Relaxed structures: FeCo3Ni2

Films of FeCo3Ni2 were cut with (100) or (110) faces. Each has the bulk's composition, and bare surfaces. Indices refer to the conventional cell of the ordered crystal (C2/m). The in-plane lattice was held at the bulk's, and all atoms relaxed.

The (100) surface of FeCo3Ni2 (C2/m), 10.4 Å film, spin-polarized, relaxed in PBEsol:
12
Lattice="2.4547 0 0 0 4.9314 0 0 0 21.7549" pbc="T T F"
Co 0 0.006 6.58
Ni 0 2.477 6.569
Co 1.227 3.713 8.239
Fe 1.227 1.259 8.257
Ni 0 0.025 10.003
Co 0 2.517 10.043
Co 1.227 1.245 11.712
Ni 1.227 3.738 11.752
Co 0 0.05 13.516
Fe 0 2.503 13.498
Ni 1.227 1.285 15.186
Co 1.227 3.756 15.175

The (110) surface of FeCo3Ni2 (C2/m), 9.6 Å film, spin-polarized, relaxed in PBEsol:
24
Lattice="4.9314 0 0 -1.2542 5.3652 0 0 0 21.7659" pbc="T T F"
Ni 2.44 3.98 6.603
Co -0.028 3.991 6.655
Fe -0.017 0.581 7.265
Co 2.464 0.567 7.373
Ni 1.226 2.508 8.053
Co 3.666 2.535 8.054
Co -0.007 4.492 8.906
Ni 2.456 4.519 8.898
Fe -0.001 1.124 9.678
Co 2.462 1.121 9.685
Ni 1.229 3.086 10.491
Co 3.675 3.115 10.476
Co 0.002 5.058 11.289
Ni 2.448 5.087 11.275
Fe 0.001 1.684 12.088
Co 2.47 1.687 12.08
Ni 1.222 3.654 12.868
Co 3.684 3.681 12.859
Co 1.265 0.272 13.712
Ni 3.706 0.3 13.713
Co 2.467 2.241 14.393
Fe 0.017 2.227 14.501
Co 3.705 4.182 15.111
Ni 1.237 4.193 15.162
